Relaxed structures: Mg4La2NdAg4

In Mg4La2NdAg4, every Ag atom was replaced by Cu or Pd. Each began in the structure of Mg4La2NdAg4, and the atoms and the lattice relaxed within its symmetry.

Mg4La2NdPd4 (Immm), held on the lattice of Mg4La2NdAg4, spin-polarized, relaxed in PBEsol (VASP):
{"group": "Immm", "cell": {"a": 4.413, "b": 8.041, "c": 14.945}, "sites": [["La", "4j", 0, 0.5, 0.1186], ["Mg", "8l", 0, 0.3092, 0.3257], ["Nd", "2a", 0, 0, 0], ["Pd", "4h", 0, 0.1801, 0.5], ["Pd", "4i", 0, 0, 0.2264]]}
